Computed properties of Ca2Ga3 (Immm)

This crystal was modelled from Ca2Al3 (Immm) by replacing Al by Ga.

How was it computed?
We optimised the atoms and lattice with plane-wave r2SCAN, keeping the symmetry. For comparison we relaxed it with the hybrid HSE06.

Computing times, on virtual CPUs of a shared AMD EPYC server
Method | k-points | One run
r2SCAN | 10×10×10 | 72 s on 1 CPU
HISS | 8×8×8 | 44 s on 6 CPUs
HSE06 | 8×8×8 | 45 s on 6 CPUs
One run is the wall time to compute the 5-atom cell from scratch, at fixed geometry with those k-points, plus any analysis of its bands, orbitals and charges, which differs between methods.

The plasma energy is the unscreened one, from the bands' slopes on the Fermi surface, which was sampled on a fine grid of its own, and not on the k-mesh. It is not the plasmon's energy, which is shifted by transitions between bands. Among metals that have been measured, Drude fits to optical data mostly come within 10% of such values for simple and noble metals. They are up to about 40% lower for transition metals and their compounds, and lower still for strongly correlated ones. The mean over directions is a root mean square. The product ρλ of resistivity and mean free path follows from the Fermi surface alone, which was sampled on a fine grid of its own, and not on the k-mesh. It assumes one mean free path λ for all electrons, and gives neither ρ nor λ by itself. The smaller it is, the less resistivity a thin film's or wire's surfaces add. As a guide to real films it is rough: among metals that have been measured, fits to resistivity against thickness match it for some, and are larger for most, at times tenfold. The mean over directions is a harmonic one. HSE06 tends to make a metal's bands too wide and its moments too large, so a GGA is often nearer to measurement.

Where are the atoms?
The crystal is orthorhombic (Immm). Its primitive cell in fractional coordinates:
a, b, c = 5.931, 5.931, 5.931 Å; α, β, γ = 138.6°, 121.73°, 73.98°
Ga 0 0.5 0.5
Ga 0.273 0 0.273
Ga 0.727 0 0.727
Ca 0.2912 0.2912 0
Ca 0.7088 0.7088 0

What is known of its stability?
At 0 K, PBEsol in a DFT program finds an imaginary vibration in a supercell of 320 atoms, which may only come from too few k-points, though HSE06 finds no imaginary vibration at the zone centre.

What does the calculation predict?
Formation energy (eV/atom): r2SCAN gives −0.483, HSE06 gives −0.418
Volume per atom (Å³): r2SCAN gives 22.94, HSE06 gives 23.55
Drude plasma energy (mean over directions), in eV: r2SCAN gives 5.27
Resistivity times mean free path, ρλ (mean over directions), in 10⁻¹⁶ Ω m²: r2SCAN gives 14.7

It has no band gap in r2SCAN. It has none in HISS or HSE06 either.